Relaxed structures: MnTe

Biaxial strain was applied to MnTe in the (001) plane. Positive strain is tensile. The atoms and the rest of the lattice relaxed, so that the only stress is the imposed one.

MnTe (Cmcm), spin-polarized, relaxed in PBEsol (VASP):
{"group": "Cmcm", "cell": {"a": 3.931, "b": 7.347, "c": 5.893}, "sites": [["Mn", "4a", 0, 0, 0], ["Te", "4c", 0, 0.3306, 0.25]]}

MnTe (Cmcm), spin-polarized, relaxed in r2SCAN (VASP) (doubtful: it relaxed to a cell whose proportions differ from the given one's by over 8%):
{"group": "Cmcm", "cell": {"a": 4.111, "b": 7.263, "c": 6.61}, "sites": [["Mn", "4a", 0, 0, 0], ["Te", "4c", 0, 0.3344, 0.25]]}

MnTe (Cmcm), +1.5% biaxial strain in the (001) plane, spin-polarized, relaxed in PBEsol (VASP):
{"group": "Cmcm", "cell": {"a": 3.989, "b": 7.458, "c": 5.808}, "sites": [["Mn", "4a", 0, 0, 0], ["Te", "4c", 0, 0.3312, 0.25]]}

MnTe (Cmcm), +3% biaxial strain in the (001) plane, spin-polarized, relaxed in PBEsol (VASP):
{"group": "Cmcm", "cell": {"a": 4.048, "b": 7.568, "c": 5.724}, "sites": [["Mn", "4a", 0, 0, 0], ["Te", "4c", 0, 0.3318, 0.25]]}

MnTe (Cmcm), +4.5% biaxial strain in the (001) plane, spin-polarized, relaxed in PBEsol (VASP):
{"group": "Cmcm", "cell": {"a": 4.107, "b": 7.678, "c": 5.644}, "sites": [["Mn", "4a", 0, 0, 0], ["Te", "4c", 0, 0.3324, 0.25]]}

MnTe (Cmcm), +4.5% biaxial strain in the (001) plane, spin-polarized, relaxed in r2SCAN (VASP) (doubtful: it relaxed to a cell whose proportions differ from the given one's by over 8%):
{"group": "Cmcm", "cell": {"a": 4.296, "b": 7.59, "c": 6.377}, "sites": [["Mn", "4a", 0, 0, 0], ["Te", "4c", 0, 0.3349, 0.25]]}

MnTe (Cmcm), +4.5% biaxial strain in the (001) plane, other dimensions held, spin-polarized, relaxed in PBEsol (VASP):
{"group": "Cmcm", "cell": {"a": 4.107, "b": 7.678, "c": 5.894}, "sites": [["Mn", "4a", 0, 0, 0], ["Te", "4c", 0, 0.3338, 0.25]]}
